Relaxed structures: HfCuSi2

Biaxial strain was applied to HfCuSi2 in the (001) plane. Positive strain is tensile. The atoms and the rest of the lattice relaxed, so that the only stress is the imposed one.

HfCuSi2 (P4/nmm), relaxed in HSE06:
{"group": "P4/nmm", "origin": 2, "cell": {"a": 3.677, "c": 8.966}, "sites": [["Cu", "2a", 0.25, 0.75, 0], ["Hf", "2c", 0.25, 0.25, 0.7342], ["Si", "2b", 0.25, 0.75, 0.5], ["Si", "2c", 0.25, 0.25, 0.1736]]}

HfCuSi2 (P4/nmm), -2.4% biaxial strain in the (001) plane, relaxed in r2SCAN:
{"group": "P4/nmm", "origin": 2, "cell": {"a": 3.575, "c": 9.201}, "sites": [["Cu", "2a", 0.25, 0.75, 0], ["Hf", "2c", 0.25, 0.25, 0.7315], ["Si", "2b", 0.25, 0.75, 0.5], ["Si", "2c", 0.25, 0.25, 0.1703]]}

HfCuSi2 (P4/nmm), -2.4% biaxial strain in the (001) plane, relaxed in PBEsol:
{"group": "P4/nmm", "origin": 2, "cell": {"a": 3.568, "c": 9.077}, "sites": [["Cu", "2a", 0.25, 0.75, 0], ["Hf", "2c", 0.25, 0.25, 0.7322], ["Si", "2b", 0.25, 0.75, 0.5], ["Si", "2c", 0.25, 0.25, 0.1735]]}

HfCuSi2 (P4/nmm), -2.4% biaxial strain in the (001) plane, relaxed in r2SCAN+SOC:
{"group": "P4/nmm", "origin": 2, "cell": {"a": 3.573, "c": 9.196}, "sites": [["Cu", "2a", 0.25, 0.75, 0], ["Hf", "2c", 0.25, 0.25, 0.7314], ["Si", "2b", 0.25, 0.75, 0.5], ["Si", "2c", 0.25, 0.25, 0.1705]]}

HfCuSi2 (P4/nmm), -2.4% biaxial strain in the (001) plane, relaxed in HSE06:
{"group": "P4/nmm", "origin": 2, "cell": {"a": 3.589, "c": 9.204}, "sites": [["Cu", "2a", 0.25, 0.75, 0], ["Hf", "2c", 0.25, 0.25, 0.7313], ["Si", "2b", 0.25, 0.75, 0.5], ["Si", "2c", 0.25, 0.25, 0.1728]]}

HfCuSi2 (P4/nmm), -1.2% biaxial strain in the (001) plane, relaxed in r2SCAN:
{"group": "P4/nmm", "origin": 2, "cell": {"a": 3.619, "c": 9.087}, "sites": [["Cu", "2a", 0.25, 0.75, 0], ["Hf", "2c", 0.25, 0.25, 0.7329], ["Si", "2b", 0.25, 0.75, 0.5], ["Si", "2c", 0.25, 0.25, 0.1706]]}

HfCuSi2 (P4/nmm), -1.2% biaxial strain in the (001) plane, relaxed in PBEsol:
{"group": "P4/nmm", "origin": 2, "cell": {"a": 3.611, "c": 8.963}, "sites": [["Cu", "2a", 0.25, 0.75, 0], ["Hf", "2c", 0.25, 0.25, 0.7335], ["Si", "2b", 0.25, 0.75, 0.5], ["Si", "2c", 0.25, 0.25, 0.174]]}

HfCuSi2 (P4/nmm), -1.2% biaxial strain in the (001) plane, relaxed in r2SCAN+SOC:
{"group": "P4/nmm", "origin": 2, "cell": {"a": 3.617, "c": 9.082}, "sites": [["Cu", "2a", 0.25, 0.75, 0], ["Hf", "2c", 0.25, 0.25, 0.7328], ["Si", "2b", 0.25, 0.75, 0.5], ["Si", "2c", 0.25, 0.25, 0.1707]]}

HfCuSi2 (P4/nmm), -1.2% biaxial strain in the (001) plane, relaxed in HSE06:
{"group": "P4/nmm", "origin": 2, "cell": {"a": 3.633, "c": 9.076}, "sites": [["Cu", "2a", 0.25, 0.75, 0], ["Hf", "2c", 0.25, 0.25, 0.7328], ["Si", "2b", 0.25, 0.75, 0.5], ["Si", "2c", 0.25, 0.25, 0.1734]]}

HfCuSi2 (P4/nmm), +1.2% biaxial strain in the (001) plane, relaxed in r2SCAN:
{"group": "P4/nmm", "origin": 2, "cell": {"a": 3.707, "c": 8.867}, "sites": [["Cu", "2a", 0.25, 0.75, 0], ["Hf", "2c", 0.25, 0.25, 0.7355], ["Si", "2b", 0.25, 0.75, 0.5], ["Si", "2c", 0.25, 0.25, 0.1709]]}

HfCuSi2 (P4/nmm), +1.2% biaxial strain in the (001) plane, relaxed in PBEsol:
{"group": "P4/nmm", "origin": 2, "cell": {"a": 3.699, "c": 8.745}, "sites": [["Cu", "2a", 0.25, 0.75, 0], ["Hf", "2c", 0.25, 0.25, 0.7362], ["Si", "2b", 0.25, 0.75, 0.5], ["Si", "2c", 0.25, 0.25, 0.1747]]}

HfCuSi2 (P4/nmm), +1.2% biaxial strain in the (001) plane, relaxed in r2SCAN+SOC:
{"group": "P4/nmm", "origin": 2, "cell": {"a": 3.705, "c": 8.863}, "sites": [["Cu", "2a", 0.25, 0.75, 0], ["Hf", "2c", 0.25, 0.25, 0.7354], ["Si", "2b", 0.25, 0.75, 0.5], ["Si", "2c", 0.25, 0.25, 0.171]]}

HfCuSi2 (P4/nmm), +1.2% biaxial strain in the (001) plane, relaxed in HSE06:
{"group": "P4/nmm", "origin": 2, "cell": {"a": 3.721, "c": 8.871}, "sites": [["Cu", "2a", 0.25, 0.75, 0], ["Hf", "2c", 0.25, 0.25, 0.7354], ["Si", "2b", 0.25, 0.75, 0.5], ["Si", "2c", 0.25, 0.25, 0.1735]]}

HfCuSi2 (P4/nmm), +2.4% biaxial strain in the (001) plane, relaxed in r2SCAN:
{"group": "P4/nmm", "origin": 2, "cell": {"a": 3.751, "c": 8.765}, "sites": [["Cu", "2a", 0.25, 0.75, 0], ["Hf", "2c", 0.25, 0.25, 0.7367], ["Si", "2b", 0.25, 0.75, 0.5], ["Si", "2c", 0.25, 0.25, 0.1708]]}

HfCuSi2 (P4/nmm), +2.4% biaxial strain in the (001) plane, relaxed in PBEsol:
{"group": "P4/nmm", "origin": 2, "cell": {"a": 3.743, "c": 8.648}, "sites": [["Cu", "2a", 0.25, 0.75, 0], ["Hf", "2c", 0.25, 0.25, 0.7374], ["Si", "2b", 0.25, 0.75, 0.5], ["Si", "2c", 0.25, 0.25, 0.1747]]}

HfCuSi2 (P4/nmm), +2.4% biaxial strain in the (001) plane, relaxed in r2SCAN+SOC:
{"group": "P4/nmm", "origin": 2, "cell": {"a": 3.749, "c": 8.762}, "sites": [["Cu", "2a", 0.25, 0.75, 0], ["Hf", "2c", 0.25, 0.25, 0.7366], ["Si", "2b", 0.25, 0.75, 0.5], ["Si", "2c", 0.25, 0.25, 0.1709]]}

HfCuSi2 (P4/nmm), +2.4% biaxial strain in the (001) plane, relaxed in HSE06:
{"group": "P4/nmm", "origin": 2, "cell": {"a": 3.766, "c": 8.775}, "sites": [["Cu", "2a", 0.25, 0.75, 0], ["Hf", "2c", 0.25, 0.25, 0.7366], ["Si", "2b", 0.25, 0.75, 0.5], ["Si", "2c", 0.25, 0.25, 0.1732]]}

HfCuSi2 (P4/nmm), +2.4% biaxial strain in the (001) plane, other dimensions held, relaxed in r2SCAN:
{"group": "P4/nmm", "origin": 2, "cell": {"a": 3.751, "c": 8.976}, "sites": [["Cu", "2a", 0.25, 0.75, 0], ["Hf", "2c", 0.25, 0.25, 0.7352], ["Si", "2b", 0.25, 0.75, 0.5], ["Si", "2c", 0.25, 0.25, 0.1687]]}

HfCuSi2 (P4/nmm), +2.4% biaxial strain in the (001) plane, other dimensions held, relaxed in PBEsol:
{"group": "P4/nmm", "origin": 2, "cell": {"a": 3.743, "c": 8.851}, "sites": [["Cu", "2a", 0.25, 0.75, 0], ["Hf", "2c", 0.25, 0.25, 0.736], ["Si", "2b", 0.25, 0.75, 0.5], ["Si", "2c", 0.25, 0.25, 0.1725]]}

HfCuSi2 (P4/nmm), +2.4% biaxial strain in the (001) plane, other dimensions held, relaxed in r2SCAN+SOC:
{"group": "P4/nmm", "origin": 2, "cell": {"a": 3.749, "c": 8.972}, "sites": [["Cu", "2a", 0.25, 0.75, 0], ["Hf", "2c", 0.25, 0.25, 0.7351], ["Si", "2b", 0.25, 0.75, 0.5], ["Si", "2c", 0.25, 0.25, 0.1687]]}

HfCuSi2 (P4/nmm), +2.4% biaxial strain in the (001) plane, other dimensions held, relaxed in HSE06:
{"group": "P4/nmm", "origin": 2, "cell": {"a": 3.766, "c": 8.967}, "sites": [["Cu", "2a", 0.25, 0.75, 0], ["Hf", "2c", 0.25, 0.25, 0.7353], ["Si", "2b", 0.25, 0.75, 0.5], ["Si", "2c", 0.25, 0.25, 0.1718]]}
